Relaxed structures: In4GaPAs4

One point defect at a time was put into In4GaPAs4: As vacancy (site 3 of 4); In vacancy (site 3 of 4); O interstitial. The perfect cell has 30 atoms. Its lattice was held, and the atoms relaxed.

In4GaPAs4 (Cm), relaxed in r2SCAN:
{"group": "Cm", "cell": {"a": 13.987, "b": 4.227, "c": 10.364, "beta": 119.36}, "sites": [["As", "2a", 0.0011, 0, 0.9995], ["As", "2a", 0.1118, 0.5, 0.419], ["As", "2a", 0.1946, 0, 0.7825], ["As", "2a", 0.3036, 0.5, 0.2008], ["Ga", "2a", 0.2051, 0, 0.552], ["In", "2a", 0.1022, 0.5, 0.1579], ["In", "2a", 0.2965, 0.5, 0.9424], ["In", "2a", 0.4044, 0, 0.3596], ["In", "2a", 0.4915, 0.5, 0.7394], ["P", "2a", 0.3891, 0, 0.597]]}

In4GaPAs4 (Cm), relaxed in PBEsol:
{"group": "Cm", "cell": {"a": 13.942, "b": 4.214, "c": 10.328, "beta": 119.39}, "sites": [["As", "2a", 0.001, 0, 0.9992], ["As", "2a", 0.1117, 0.5, 0.419], ["As", "2a", 0.1945, 0, 0.7824], ["As", "2a", 0.3034, 0.5, 0.2009], ["Ga", "2a", 0.2053, 0, 0.5517], ["In", "2a", 0.1021, 0.5, 0.158], ["In", "2a", 0.2965, 0.5, 0.9426], ["In", "2a", 0.4045, 0, 0.36], ["In", "2a", 0.4915, 0.5, 0.7391], ["P", "2a", 0.3894, 0, 0.5971]]}

In4GaPAs4 (Cm), relaxed in r2SCAN+D3(BJ):
{"group": "Cm", "cell": {"a": 13.92, "b": 4.206, "c": 10.315, "beta": 119.36}, "sites": [["As", "2a", 0.0012, 0, 0.9995], ["As", "2a", 0.1119, 0.5, 0.4192], ["As", "2a", 0.1945, 0, 0.7824], ["As", "2a", 0.3036, 0.5, 0.2008], ["Ga", "2a", 0.205, 0, 0.5518], ["In", "2a", 0.1023, 0.5, 0.158], ["In", "2a", 0.2965, 0.5, 0.9423], ["In", "2a", 0.4045, 0, 0.3597], ["In", "2a", 0.4915, 0.5, 0.7393], ["P", "2a", 0.3891, 0, 0.597]]}

A neutral As vacancy (site 3 of 4) in In4GaPAs4 (Cm), 30-atom cell, relaxed in r2SCAN:
29
Lattice="6.9935 -6.3403 0.002 6.9935 6.3403 0.002 -5.0836 0 9.0312" pbc="T T T"
As 0.014 0 0.008
In 9.522 -2.12 0.522
In 2.601 0 0.47
In 9.522 2.12 0.522
As 3.207 -2.093 1.986
As 10.148 0 1.999
As 3.207 2.093 1.986
In -1.188 0 2.345
In 5.841 -2.05 2.364
In 5.841 2.05 2.364
P 6.495 -4.222 3.673
P 6.495 4.222 3.673
P 6.403 0 3.789
Ga 1.779 -2.535 3.878
Ga 1.779 2.535 3.878
Ga 8.778 0 4.068
As 2.514 -4.317 5.348
As 2.514 4.317 5.348
In 4.55 0 5.79
In 5.14 -4.23 5.886
In 5.14 4.23 5.886
As 5.636 -2.034 7.217
As -1.082 0 7.235
In 1.665 0 7.195
As 5.636 2.034 7.217
In 1.226 -4.204 7.681
In 1.226 4.204 7.681
As 1.873 -2.031 9.004
As 1.873 2.031 9.004

A neutral As vacancy (site 3 of 4) in In4GaPAs4 (Cm), 30-atom cell, relaxed in PBEsol:
29
Lattice="6.9709 -6.3205 0.0004 6.9709 6.3205 0.0004 -5.0692 0 8.998" pbc="T T T"
As 0.022 0 0.013
In 9.478 -2.12 0.523
In 2.611 0 0.46
In 9.478 2.12 0.523
As 3.201 -2.084 1.976
As 10.103 0 1.988
As 3.201 2.084 1.976
In -1.195 0 2.34
In 5.827 -2.045 2.353
In 5.827 2.045 2.353
P 6.464 -4.21 3.653
P 6.464 4.21 3.653
P 6.36 0 3.783
Ga 1.782 -2.483 3.895
Ga 1.782 2.483 3.895
Ga 8.736 0 4.055
As 2.505 -4.303 5.333
As 2.505 4.303 5.333
In 4.538 0 5.775
In 5.122 -4.218 5.857
In 5.122 4.218 5.857
In 1.683 0 7.12
As 5.612 -2.025 7.19
As -1.051 0 7.198
As 5.612 2.025 7.19
In 1.224 -4.193 7.655
In 1.224 4.193 7.655
As 1.852 -2.005 8.952
As 1.852 2.005 8.952

A neutral As vacancy (site 3 of 4) in In4GaPAs4 (Cm), 30-atom cell, relaxed in r2SCAN+D3(BJ):
29
Lattice="6.96 -6.3093 0.002 6.96 6.3093 0.002 -5.0592 0 8.989" pbc="T T T"
As 0.017 0 0.014
In 9.474 -2.114 0.517
In 2.594 0 0.476
In 9.474 2.114 0.517
As 3.198 -2.083 1.984
As 10.098 0 1.988
As 3.198 2.083 1.984
In -1.185 0 2.339
In 5.824 -2.043 2.351
In 5.824 2.043 2.351
P 6.47 -4.206 3.661
P 6.47 4.206 3.661
P 6.377 0 3.77
Ga 1.787 -2.485 3.89
Ga 1.787 2.485 3.89
Ga 8.74 0 4.051
As 2.503 -4.292 5.326
As 2.503 4.292 5.326
In 4.5 0 5.726
In 5.114 -4.205 5.861
In 5.114 4.205 5.861
In 1.646 0 7.133
As 5.6 -2.007 7.174
As -1.082 0 7.204
As 5.6 2.007 7.174
In 1.214 -4.188 7.645
In 1.214 4.188 7.645
As 1.859 -2.014 8.95
As 1.859 2.014 8.95

A neutral In vacancy (site 3 of 4) in In4GaPAs4 (Cm), 30-atom cell, relaxed in r2SCAN:
29
Lattice="6.9935 -6.3403 0.002 6.9935 6.3403 0.002 -5.0836 0 9.0312" pbc="T T T"
As 6.756 2.113 0.317
In 9.395 2.113 0.542
In 9.573 -2.203 0.566
In 2.579 0.089 0.564
As 3.158 -2.104 1.951
As 10.152 -0.009 1.953
As 3.451 2.113 2.01
In 5.801 -2.072 2.362
In -1.193 -0.042 2.36
P 6.475 0.092 3.544
P 6.475 4.135 3.544
P 6.517 -4.227 3.617
Ga 1.791 -2.111 4.027
Ga 8.785 -0.003 4.029
Ga 1.898 2.113 3.967
As 2.473 -4.227 5.236
As 2.471 0.021 5.257
As 2.471 4.206 5.257
In 5.115 0.015 5.694
In 5.115 4.212 5.694
In 5.098 -4.227 5.784
As 5.697 -2.095 7.218
As -1.296 -0.018 7.216
As 5.608 2.113 7.233
In 1.243 -4.227 7.594
In 1.32 0.109 7.671
In 1.32 4.118 7.671
As 1.898 -2.109 9.017
As 8.891 -0.005 9.019

A neutral In vacancy (site 3 of 4) in In4GaPAs4 (Cm), 30-atom cell, relaxed in PBEsol:
29
Lattice="6.9709 -6.3205 0.0004 6.9709 6.3205 0.0004 -5.0692 0 8.998" pbc="T T T"
As 6.67 2.107 0.434
In 9.335 2.107 0.541
In 9.551 -2.215 0.564
In 2.58 0.109 0.563
As 3.147 -2.093 1.94
As 10.118 -0.014 1.941
As 3.532 2.107 2.009
In 5.787 -2.058 2.362
In -1.184 -0.049 2.361
P 6.429 0.154 3.471
P 6.429 4.059 3.471
P 6.508 -4.214 3.595
Ga 1.915 2.107 3.939
Ga 1.762 -2.098 4.009
Ga 8.733 -0.009 4.009
As 2.463 -4.214 5.208
As 2.456 0.022 5.245
As 2.456 4.192 5.245
In 5.105 0.015 5.643
In 5.105 4.199 5.643
In 5.09 -4.214 5.758
As 5.687 -2.082 7.184
As -1.284 -0.025 7.183
As 5.566 2.107 7.2
In 1.223 -4.214 7.556
In 1.324 0.138 7.671
In 1.324 4.076 7.671
As 1.895 -2.102 8.984
As 8.866 -0.005 8.984

A neutral In vacancy (site 3 of 4) in In4GaPAs4 (Cm), 30-atom cell, relaxed in r2SCAN+D3(BJ):
29
Lattice="6.96 -6.3093 0.002 6.96 6.3093 0.002 -5.0592 0 8.989" pbc="T T T"
As 6.703 2.103 0.357
In 9.342 2.103 0.545
In 9.534 -2.196 0.563
In 2.574 0.093 0.561
As 3.144 -2.093 1.945
As 10.104 -0.011 1.947
As 3.466 2.103 2.004
In 5.776 -2.055 2.356
In -1.184 -0.048 2.354
P 6.436 0.125 3.5
P 6.436 4.081 3.5
P 6.492 -4.206 3.597
Ga 1.899 2.103 3.946
Ga 1.773 -2.1 4.01
Ga 8.733 -0.003 4.012
As 2.46 -4.206 5.211
As 2.455 0.021 5.236
As 2.455 4.186 5.236
In 5.092 0.018 5.653
In 5.092 4.188 5.653
In 5.076 -4.206 5.756
As 5.673 -2.08 7.18
As -1.287 -0.024 7.178
As 5.569 2.103 7.2
In 1.229 -4.206 7.556
In 1.317 0.116 7.647
In 1.317 4.09 7.647
As 1.892 -2.1 8.976
As 8.852 -0.003 8.978

A neutral O interstitial in In4GaPAs4 (Cm), 30-atom cell, relaxed in r2SCAN:
31
Lattice="6.9935 -6.3403 0.002 6.9935 6.3403 0.002 -5.0836 0 9.0312" pbc="T T T"
As 6.973 2.146 0.02
In 9.461 -2.094 0.546
In 9.541 2.185 0.512
In 2.527 0.031 0.558
As 3.187 -2.073 1.975
As 10.041 0.041 1.953
As 3.151 2.154 1.985
In 5.595 5.889 2.079
In 5.813 -2.093 2.374
In 5.769 2.019 2.361
O -0.397 0.897 3.255
P 6.483 4.096 3.634
P 6.502 -0.013 3.696
P 6.649 -4.001 3.87
Ga 1.828 -2.044 4.018
Ga 8.846 0.089 4.1
Ga 1.987 2.312 4.147
As 2.451 0.076 5.234
As 2.483 -4.134 5.262
As 2.59 4.379 5.303
In 5.031 0.054 5.802
In 5.162 4.347 5.816
In 5.066 -4.086 5.888
As 5.648 2.179 7.21
As 5.676 -1.994 7.305
As -1.298 0.108 7.265
In 1.236 -4.206 7.584
In 1.299 0.05 7.605
In 1.293 4.234 7.575
As 1.834 -2.099 9.018
As 8.888 0.003 8.961

A neutral O interstitial in In4GaPAs4 (Cm), 30-atom cell, relaxed in PBEsol:
31
Lattice="6.9709 -6.3205 0.0004 6.9709 6.3205 0.0004 -5.0692 0 8.998" pbc="T T T"
As 6.948 2.141 0.025
In 9.43 -2.087 0.535
In 9.509 2.186 0.509
In 2.51 0.031 0.56
As 9.996 0.043 1.943
As 3.181 -2.065 1.971
As 3.138 2.148 1.976
In 5.562 5.867 2.071
In 5.797 -2.089 2.37
In 5.743 2.013 2.356
O -0.326 0.884 3.205
P 6.454 4.084 3.623
P 6.473 -0.015 3.683
P 6.635 -3.998 3.85
Ga 1.815 -2.029 4.003
Ga 8.807 0.096 4.089
Ga 1.99 2.314 4.14
As 2.468 -4.115 5.242
As 2.439 0.079 5.214
As 2.59 4.375 5.287
In 5.008 0.053 5.777
In 5.152 4.338 5.8
In 5.043 -4.083 5.851
As -1.294 0.112 7.247
As 5.624 2.168 7.181
As 5.654 -1.997 7.265
In 1.284 4.215 7.542
In 1.228 -4.196 7.555
In 1.297 0.053 7.579
As 8.849 -0.004 8.924
As 1.821 -2.095 8.985

A neutral O interstitial in In4GaPAs4 (Cm), 30-atom cell, relaxed in r2SCAN+D3(BJ):
31
Lattice="6.96 -6.3093 0.002 6.96 6.3093 0.002 -5.0592 0 8.989" pbc="T T T"
In 2.567 0.028 0.531
In 9.509 2.161 0.482
In 9.403 -2.076 0.565
As 3.178 -2.077 1.947
As 10.015 0.043 1.937
As 3.157 2.138 1.963
In 5.601 5.863 2.066
In 5.784 -2.129 2.35
In 5.762 1.974 2.329
O -0.698 0.818 3.541
P 6.472 4.045 3.587
P 6.492 -0.049 3.66
P 6.578 -3.994 3.905
Ga 1.832 -2.056 3.985
Ga 8.828 0.081 4.07
Ga 1.953 2.26 4.091
As 2.497 -4.117 5.229
As 2.447 0.055 5.184
As 2.561 4.331 5.257
In 5.018 0.073 5.748
In 5.134 4.354 5.735
In 5.045 -3.981 5.935
As 5.622 2.197 7.141
As -1.284 0.125 7.196
As 5.667 -1.906 7.323
In 1.231 -4.166 7.524
In 1.3 0.057 7.543
In 1.31 4.248 7.554
As 1.925 -6.256 8.934
As 1.821 -2.079 8.963
As 1.891 2.139 8.986
